Trigonal Nb2VB6 from first principles

This crystal was derived from NbB2 (P6/mmm) by replacing 33.3% of the Nb by V in an ordered pattern.

The geometry is from PBEsol (VASP, 520 eV cutoff) under symmetry constraints. Values from the machine-learned potential PET-OMAD-S follow a separate relaxation.

Computing times, on virtual CPUs of a shared server
Method | k-points | One run
PBEsol (VASP) | 8×8×8 | not given
MS2 (GPAW) | 8×8×8 | 5.1 min on 2 CPUs
PET-OMAD-S | n/a | under 1 s on 1 CPU
One run is the wall time to compute the 9-atom cell from scratch, at fixed geometry with those k-points, plus any analysis of its bands, orbitals and charges, which differs between methods.

The thermal expansion is from quasi-harmonic theory to first order, for the perfect crystal. Against 85 measured crystals, PBEsol's mean coefficient was typically 8% off in insulators and 12% in metals, mostly too low, and one time in ten a quarter off or more. The phonons were computed in supercells, with k-meshes of their own and a smearing of 0.3 eV. The learned potential's expansion is only a rough guide: typically 10% off PBEsol's, and at times a third or more. A metal's electrons add a small part, which the learned potential leaves out. The heat capacity is that of harmonic phonons and any free electrons at the static lattice, with the work of expansion. Against 97 measured crystals, PBEsol's heat capacity was typically 1.5% off, and one time in ten 5% or more.

The crystal is trigonal (R-3m). Its primitive cell in extended XYZ format, in Å:
9
Lattice="3.0618 0 3.2106 -1.5309 2.6516 3.2106 -1.5309 -2.6516 3.2106" pbc="T T T"
B -1.543 -0.891 4.816
B 0 1.781 4.816
B 1.543 -0.891 4.816
B 0 -1.781 4.816
B 1.543 0.891 4.816
B -1.543 0.891 4.816
V 0 0 0
Nb 0 0 3.225
Nb 0 0 6.407

At 0 K, PBEsol finds no imaginary vibration at the zone centre. Its PBEsol energy of mixing from NbB2 and VB2 in the P6/mmm structure is +29 meV/atom.

Method | Formation energy (eV/atom) | Volume per atom (Å³) | Mean linear thermal expansion coefficient at 300 K (10⁻⁶/K) | Heat capacity at constant pressure at 300 K (J/(K·mol of atoms))
PBEsol | −0.765 | 8.69 | 5.76 | 16.2
PET-OMAD-S | −0.759 | 8.69 | 6.07 | 16.3

It has no band gap in PBEsol, and the states at the Fermi level are mainly V d and Nb d.